Relaxed structures: NiS

Biaxial strain was applied to NiS in the (0001) plane. Positive strain is tensile. The atoms and the rest of the lattice relaxed, so that the only stress is the imposed one.

NiS (P63/mmc), -1% biaxial strain in the (0001) plane, relaxed in PBEsol (VASP):
{"group": "P6_3/mmc", "cell": {"a": 3.372, "c": 5.127}, "sites": [["Ni", "2a", 0, 0, 0], ["S", "2c", "1/3", "2/3", 0.25]]}

NiS (P63/mmc), +1% biaxial strain in the (0001) plane, relaxed in PBEsol (VASP):
{"group": "P6_3/mmc", "cell": {"a": 3.44, "c": 5.029}, "sites": [["Ni", "2a", 0, 0, 0], ["S", "2c", "1/3", "2/3", 0.25]]}

NiS (P63/mmc), +2% biaxial strain in the (0001) plane, relaxed in PBEsol (VASP):
{"group": "P6_3/mmc", "cell": {"a": 3.474, "c": 4.987}, "sites": [["Ni", "2a", 0, 0, 0], ["S", "2c", "1/3", "2/3", 0.25]]}

NiS (P63/mmc), +2% biaxial strain in the (0001) plane, other dimensions held, relaxed in PBEsol (VASP):
{"group": "P6_3/mmc", "cell": {"a": 3.474, "c": 5.075}, "sites": [["Ni", "2a", 0, 0, 0], ["S", "2c", "1/3", "2/3", 0.25]]}
